Crystal record: Al4PBiSb2 (R3m)

This crystal was modelled from B4PAsSb2 (R3m; itself made from BAs by substitution) by replacing As by Bi, then replacing B by Al.

How was it computed?
The geometry is from r2SCAN (our DFT code, 500 eV cutoff) under symmetry constraints. Single-point runs followed with the hybrid HSE06 (our DFT code). Values from PBEsol (our DFT code) follow a separate relaxation.

Computing times, on virtual CPUs of a shared AMD EPYC server
Method | k-points | One run
r2SCAN (our DFT code) | 10×10×10 | 2.1 min on 2 CPUs
r2SCAN (VASP) | 10×10×10 | not given
PBEsol (our DFT code) | 10×10×10 | 2.5 min on 1 CPU
TASK (VASP) | 10×10×10 | not given
revM11 (VASP) | 6×6×6 | not given
HSE06 (our DFT code) | 10×10×10 | 98 s on 16 CPUs
One run is the wall time to compute the 8-atom cell from scratch, at fixed geometry with those k-points, plus any analysis of its bands, orbitals and charges, which differs between methods.

Spin-orbit coupling is left out of the properties listed below, though the crystal holds Bi and Sb. The formation energy's elemental references include orthorhombic P.

What does the calculation predict?
Band gap (eV): r2SCAN gives 0.22, HSE06 gives 0.43, PBEsol gives 0.00
Formation energy (eV/atom): r2SCAN gives −0.244, PBEsol gives −0.107
Volume per atom (Å³): r2SCAN gives 27.71, PBEsol gives 27.47
Harmonic-mean electron mass (m_e): HSE06 gives 0.120

The r2SCAN gap is so narrow that the bands may be crossed or inverted. revM11 typically makes a semiconductor's gap 4.3 eV too wide. The hybrid revM11 in the program VASP disagrees on the band gap, giving 4.70 eV. TASK in the program VASP disagrees on the band gap, giving 1.01 eV.

What is known of its stability?
At 0 K, the machine-learned potential PET-MAD-S 1.6 finds no imaginary vibration in a supercell of 32 atoms.

Where are the atoms?
{"space_group": "R3m (No. 160, hexagonal axes)", "abc_angstrom": [4.274, 4.274, 42.029], "angles": [90, 90, 120], "sites": [["Al", "3a", 0, 0, 0.0566], ["Al", "3a", 0, 0, 0.8092], ["Al", "3a", 0, 0, 0.5655], ["Al", "3a", 0, 0, 0.318], ["P", "3a", 0, 0, 0], ["Bi", "3a", 0, 0, 0.5005], ["Sb", "3a", 0, 0, 0.7458], ["Sb", "3a", 0, 0, 0.2544]]}